Crystal record: Au6PBi (P-6m2)

Au6PBi was derived from Na6AsBi (P-6m2; itself made from Na3Bi by substitution) by replacing As by P, then replacing Na by Li, then replacing Li by Au.

Method
The geometry is from PBE (VASP, 520 eV cutoff) under symmetry constraints. Values from the machine-learned potential PET-MAD-S 1.6 follow a separate relaxation.

Computing times, on virtual CPUs of a shared server
Method | k-points | One run
PBE (VASP) | 8×8×4 | 2.7 min on 1 CPU
PET-MAD-S 1.6 | n/a | under 1 s on 1 CPU
One run is the wall time to compute the 8-atom cell from scratch, at fixed geometry with those k-points, plus any analysis of its bands, orbitals and charges, which differs between methods.

A machine-learned potential finds that this structure, once disturbed, distorts and gains at least 177 meV per atom. The density of states is a broadened average over interpolated bands, and can be 20% or more from the value at the Fermi level itself. In a related crystal, the density of states at E_F still moved on a denser k-mesh. The formation energy's elemental references include orthorhombic P.

Structure
The crystal is hexagonal, P-6m2 (No. 187), with a = 4.719 Å, c = 8.587 Å. Its sites are Au 2h (1/3, 2/3, 0.296), 2i (2/3, 1/3, 0.162), 1a (0, 0, 0), 1b (0, 0, 1/2); P 1c (1/3, 2/3, 0); Bi 1f (2/3, 1/3, 1/2).

Properties
Property | PBE | PET-MAD-S 1.6
Formation energy (eV/atom) | 0.244 | 0.306
Volume per atom (Å³) | 20.70 | 20.24
Density of states at E_F (states/eV per atom) | 0.39 | n/a

It has no band gap in PBE, and the states at the Fermi level are mainly Au d and Au s.

Stability
At 0 K, PET-MAD-S 1.6 finds it unstable, with imaginary vibration at the zone centre (down to 157i cm⁻¹). In PBE it is unstable against its elements.